Crystal record: TiCr3C2Si2 (P3m1)

The starting structure is that of TiCr3Al2C2 (P3m1), with Al replaced by Si.

The geometry is from PBEsol (GPAW, 550 eV cutoff) under symmetry constraints. Values from the machine-learned potential MACE-MPA-0 follow a separate relaxation.

Computing times, on virtual CPUs of a shared Intel Xeon (Granite Rapids) server
Method | k-points | One run
PBEsol (GPAW) | 14×14×3 | 3.1 min on 8 CPUs
r2SCAN (VASP) | 14×14×3 | not given
MACE-MPA-0 | n/a | under 1 s on 1 CPU
One run is the wall time to compute the 8-atom cell from scratch, at fixed geometry with those k-points, plus any analysis of its bands, orbitals and charges, which differs between methods.

The formation energy's elemental references include diamond-cubic C. The density of states is a broadened average over interpolated bands, and can be 20% or more from the value at the Fermi level itself. Bulk TiCr3C2Si2 was computed with parallel spins. At its relaxed geometry under PBEsol, the lower of two antiparallel starts ends within 15 meV per magnetic atom, so the true order is left open.

The crystal is trigonal (P3m1). Its primitive cell in POSCAR format:
TiCr3C2Si2
1.0
1.4496 -2.5108 0
-2.8992 0 0
0 0 -11.9577
C Si Ti Cr
2 2 1 3
Direct
0.3333 0.6667 0.5115
0.3333 0.6667 0.9971
0 0 0.7534
0.6667 0.3333 0.2365
0 0 0.4084
0.6667 0.3333 0.596
0.6667 0.3333 0.9117
0 0 0.0856

Property | Method and value
Formation energy (eV/atom) | PBEsol gives −0.389, MACE-MPA-0 gives −0.336
Spin moment per atom (μB) | PBEsol gives 0.11
Volume per atom (Å³) | PBEsol gives 10.88, MACE-MPA-0 gives 11.11
Bulk modulus (GPa) | MACE-MPA-0 gives 183
Density of states at E_F (states/eV per atom) | PBEsol gives 0.70

It has no band gap in PBEsol, and the states at the Fermi level are mainly Cr d. Local-orbital PBEsol in the program CP2K has no result, as it didn't converge within the allowed steps.

At 0 K, MACE-MPA-0 finds no imaginary vibration in a supercell of 32 atoms.